Relaxed structures: ScAlCO

In ScAlCO, every Sc atom was replaced by Y, La or Lu. Each began in the structure of ScAlCO, and the atoms and the lattice relaxed within its symmetry.

ScAlCO (R-3m), relaxed in HSE06 (our DFT code):
{"group": "R-3m", "cell": {"a": 3.265, "c": 30.026}, "sites": [["Al", "6c", 0, 0, 0.239], ["C", "6c", 0, 0, 0.1183], ["O", "6c", 0, 0, 0.3003], ["Sc", "3a", 0, 0, 0], ["Sc", "3b", 0, 0, 0.5]]}

ScAlCO (R-3m), relaxed in PBEsol (our DFT code):
{"group": "R-3m", "cell": {"a": 3.26, "c": 29.958}, "sites": [["Al", "6c", 0, 0, 0.2388], ["C", "6c", 0, 0, 0.1187], ["O", "6c", 0, 0, 0.3003], ["Sc", "3a", 0, 0, 0], ["Sc", "3b", 0, 0, 0.5]]}

ScAlCO (R-3m), relaxed in SOGGA11 (VASP):
{"group": "R-3m", "cell": {"a": 3.29, "c": 30.312}, "sites": [["Al", "6c", 0, 0, 0.2395], ["C", "6c", 0, 0, 0.1179], ["O", "6c", 0, 0, 0.3003], ["Sc", "3a", 0, 0, 0], ["Sc", "3b", 0, 0, 0.5]]}

YAlCO (R-3m), relaxed in SOGGA11 (VASP):
{"group": "R-3m", "cell": {"a": 3.464, "c": 31.059}, "sites": [["Al", "6c", 0, 0, 0.2411], ["C", "6c", 0, 0, 0.115], ["O", "6c", 0, 0, 0.2997], ["Y", "3a", 0, 0, 0], ["Y", "3b", 0, 0, 0.5]]}

LaAlCO (R-3m), relaxed in PBEsol (our DFT code):
{"group": "R-3m", "cell": {"a": 3.643, "c": 31.561}, "sites": [["Al", "6c", 0, 0, 0.2415], ["C", "6c", 0, 0, 0.1126], ["La", "3a", 0, 0, 0], ["La", "3b", 0, 0, 0.5], ["O", "6c", 0, 0, 0.2987]]}

LaAlCO (R-3m), relaxed in r2SCAN (our DFT code):
{"group": "R-3m", "cell": {"a": 3.662, "c": 31.873}, "sites": [["Al", "6c", 0, 0, 0.2421], ["C", "6c", 0, 0, 0.112], ["La", "3a", 0, 0, 0], ["La", "3b", 0, 0, 0.5], ["O", "6c", 0, 0, 0.2984]]}

LuAlCO (R-3m), relaxed in PBEsol (our DFT code):
{"group": "R-3m", "cell": {"a": 3.375, "c": 30.579}, "sites": [["Al", "6c", 0, 0, 0.2392], ["C", "6c", 0, 0, 0.1169], ["Lu", "3a", 0, 0, 0], ["Lu", "3b", 0, 0, 0.5], ["O", "6c", 0, 0, 0.2992]]}

LuAlCO (R-3m), relaxed in r2SCAN (our DFT code):
{"group": "R-3m", "cell": {"a": 3.385, "c": 30.695}, "sites": [["Al", "6c", 0, 0, 0.2396], ["C", "6c", 0, 0, 0.1163], ["Lu", "3a", 0, 0, 0], ["Lu", "3b", 0, 0, 0.5], ["O", "6c", 0, 0, 0.2991]]}

LuAlCO (R-3m), relaxed in SOGGA11 (VASP):
{"group": "R-3m", "cell": {"a": 3.418, "c": 31.048}, "sites": [["Al", "6c", 0, 0, 0.2402], ["C", "6c", 0, 0, 0.1161], ["Lu", "3a", 0, 0, 0], ["Lu", "3b", 0, 0, 0.5], ["O", "6c", 0, 0, 0.2991]]}

LuAlCO (R-3m), held on the lattice of ScAlCO, relaxed in HSE06 (our DFT code):
{"group": "R-3m", "cell": {"a": 3.265, "c": 30.025}, "sites": [["Al", "6c", 0, 0, 0.2394], ["C", "6c", 0, 0, 0.1164], ["Lu", "3a", 0, 0, 0], ["Lu", "3b", 0, 0, 0.5], ["O", "6c", 0, 0, 0.2986]]}

LuAlCO (R-3m), held on the lattice of ScAlCO, relaxed in PBEsol (our DFT code):
{"group": "R-3m", "cell": {"a": 3.26, "c": 29.959}, "sites": [["Al", "6c", 0, 0, 0.2389], ["C", "6c", 0, 0, 0.1171], ["Lu", "3a", 0, 0, 0], ["Lu", "3b", 0, 0, 0.5], ["O", "6c", 0, 0, 0.2986]]}

LuAlCO (R-3m), held on the lattice of ScAlCO, relaxed in r2SCAN (our DFT code):
{"group": "R-3m", "cell": {"a": 3.27, "c": 30.084}, "sites": [["Al", "6c", 0, 0, 0.2393], ["C", "6c", 0, 0, 0.1166], ["Lu", "3a", 0, 0, 0], ["Lu", "3b", 0, 0, 0.5], ["O", "6c", 0, 0, 0.2986]]}

LuAlCO (R-3m), held on the lattice of ScAlCO, relaxed in SOGGA11 (VASP):
{"group": "R-3m", "cell": {"a": 3.29, "c": 30.316}, "sites": [["Al", "6c", 0, 0, 0.2397], ["C", "6c", 0, 0, 0.1163], ["Lu", "3a", 0, 0, 0], ["Lu", "3b", 0, 0, 0.5], ["O", "6c", 0, 0, 0.2984]]}
